HfTiS4 (Imma)

This crystal was built from TiS2 (Fd-3m) by replacing 50% of the Ti by Hf in an ordered pattern.

VASP relaxed the cell in r2SCAN, with PBE PAW potentials (S, Ti_sv, Hf_pv), a 450 eV cutoff, Gaussian smearing of 0.02 eV. That geometry also served for the hybrid HSE06 (Quantum ESPRESSO). A copy was also relaxed with PBEsol (GPAW) and the machine-learned potential MACE-MPA-0.

Computing times, on virtual CPUs of a shared AMD EPYC server
Method | k-points | One run
r2SCAN (VASP) | 5×5×5 | not given
r2SCAN (GPAW) | 5×5×5 | 24 min on 8 CPUs
PBEsol (GPAW) | 5×5×5 | 4.2 min on 4 CPUs
mBJ (VASP) | 5×5×5 | not given
HSE06 (Quantum ESPRESSO) | 3×3×3 | not given
MACE-MPA-0 | n/a | under 1 s on 1 CPU
One run is the wall time to compute the 12-atom cell from scratch, at fixed geometry with those k-points, plus any analysis of its bands, orbitals and charges, which differs between methods.

The formation energy's elemental references include the S8 molecule.

Property | r2SCAN | HSE06 | PBEsol | MACE-MPA-0
Band gap (eV) | 0.17 | 0.50 | 0.00 | n/a
Formation energy (eV/atom) | −1.652 | n/a | −1.460 | −1.409
Volume per atom (Å³) | 21.35 | n/a | 20.39 | 21.71
Bulk modulus (GPa) | 52 | n/a | 48 | 49
Shear modulus (GPa) | 34 | n/a | 31 | 29
Debye temperature from elasticity (K) | 325 | n/a | 306 | 298

The r2SCAN gap is so narrow that the bands may be crossed or inverted.

At 0 K, PBEsol finds it unstable, with imaginary vibration at the zone centre (down to 85i cm⁻¹).

Orthorhombic, Imma (No. 74), with a = 6.998 Å, b = 7.272 Å, c = 10.071 Å
S 8h (0, 0.015, 0.2494), 8i (0.249, 1/4, 0.0066)
Hf 4b (0, 0, 1/2)
Ti 4c (1/4, 1/4, 1/4)

Hf has 6 S at 2.53 Å; Ti has 6 S at 2.44 to 2.45 Å.